Relaxed structures: BaLiTeF

Biaxial strain was applied to BaLiTeF in the (110) plane. Positive strain is tensile. Indices refer to the conventional cell of the ordered crystal (P4/nmm). The atoms and the rest of the lattice relaxed, so that the only stress is the imposed one.

BaLiTeF (P4/nmm), -0.8% biaxial strain in the (110) plane, relaxed in PBEsol (Quantum ESPRESSO):
{"group": "Cmme", "cell": {"a": 6.267, "b": 6.359, "c": 9.539}, "sites": [["Ba", "4g", 0, 0.25, 0.3515], ["F", "4b", 0.25, 0, 0.5], ["Li", "4a", 0.25, 0, 0], ["Te", "4g", 0, 0.25, 0.8289]]}

BaLiTeF (P4/nmm), -0.8% biaxial strain in the (110) plane, relaxed in r2SCAN (VASP):
{"group": "Cmme", "cell": {"a": 6.335, "b": 6.427, "c": 9.629}, "sites": [["Ba", "4g", 0, 0.25, 0.3535], ["F", "4b", 0.25, 0, 0.5], ["Li", "4a", 0.25, 0, 0], ["Te", "4g", 0, 0.25, 0.8296]]}

BaLiTeF (P4/nmm), -1.6% biaxial strain in the (110) plane, relaxed in PBEsol (Quantum ESPRESSO):
{"group": "Cmme", "cell": {"a": 6.216, "b": 6.403, "c": 9.462}, "sites": [["Ba", "4g", 0, 0.25, 0.3511], ["F", "4b", 0.25, 0, 0.5], ["Li", "4a", 0.25, 0, 0], ["Te", "4g", 0, 0.25, 0.829]]}

BaLiTeF (P4/nmm), -1.6% biaxial strain in the (110) plane, relaxed in r2SCAN (VASP):
{"group": "Cmme", "cell": {"a": 6.284, "b": 6.47, "c": 9.551}, "sites": [["Ba", "4g", 0, 0.25, 0.3532], ["F", "4b", 0.25, 0, 0.5], ["Li", "4a", 0.25, 0, 0], ["Te", "4g", 0, 0.25, 0.8296]]}

BaLiTeF (P4/nmm), -2.4% biaxial strain in the (110) plane, relaxed in PBEsol (Quantum ESPRESSO):
{"group": "Cmme", "cell": {"a": 6.166, "b": 6.447, "c": 9.385}, "sites": [["Ba", "4g", 0, 0.25, 0.3508], ["F", "4b", 0.25, 0, 0.5], ["Li", "4a", 0.25, 0, 0], ["Te", "4g", 0, 0.25, 0.8291]]}

BaLiTeF (P4/nmm), -2.4% biaxial strain in the (110) plane, relaxed in r2SCAN (VASP):
{"group": "Cmme", "cell": {"a": 6.233, "b": 6.518, "c": 9.473}, "sites": [["Ba", "4g", 0, 0.25, 0.353], ["F", "4b", 0.25, 0, 0.5], ["Li", "4a", 0.25, 0, 0], ["Te", "4g", 0, 0.25, 0.8297]]}

BaLiTeF (P4/nmm), -2.4% biaxial strain in the (110) plane, other dimensions held, relaxed in PBEsol (Quantum ESPRESSO):
{"group": "Cmme", "cell": {"a": 6.166, "b": 6.317, "c": 9.385}, "sites": [["Ba", "4g", 0, 0.25, 0.3493], ["F", "4b", 0.25, 0, 0.5], ["Li", "4a", 0.25, 0, 0], ["Te", "4g", 0, 0.25, 0.8294]]}

BaLiTeF (P4/nmm), -2.4% biaxial strain in the (110) plane, other dimensions held, relaxed in r2SCAN (VASP):
{"group": "Cmme", "cell": {"a": 6.233, "b": 6.386, "c": 9.473}, "sites": [["Ba", "4g", 0, 0.25, 0.3514], ["F", "4b", 0.25, 0, 0.5], ["Li", "4a", 0.25, 0, 0], ["Te", "4g", 0, 0.25, 0.83]]}
